Relaxed structures: Ge2Si

The crystal structure of Ge2Si was changed from C2/m to MoSi2 type or AlB2 type. The composition was held, and the atoms and the lattice relaxed within each structure's symmetry.

Ge2Si (C2/m), relaxed in PBEsol (GPAW):
{"group": "C2/m", "cell": {"a": 13.118, "b": 3.963, "c": 5.594, "beta": 115.19}, "sites": [["Ge", "4i", 0.0828, 0.5, 0.7152], ["Ge", "4i", 0.2478, 0, 0.3694], ["Si", "4i", 0.0807, 0, 0.9591]]}

Ge2Si (C2/m), relaxed in AM05 (VASP):
{"group": "C2/m", "cell": {"a": 13.142, "b": 3.97, "c": 5.604, "beta": 115.2}, "sites": [["Ge", "4i", 0.0827, 0.5, 0.7157], ["Ge", "4i", 0.2477, 0, 0.369], ["Si", "4i", 0.0806, 0, 0.9592]]}

Ge2Si (I4/mmm), relaxed in PBEsol (GPAW):
{"group": "I4/mmm", "cell": {"a": 3.207, "c": 10.127}, "sites": [["Ge", "4e", 0, 0, 0.3539], ["Si", "2a", 0, 0, 0]]}
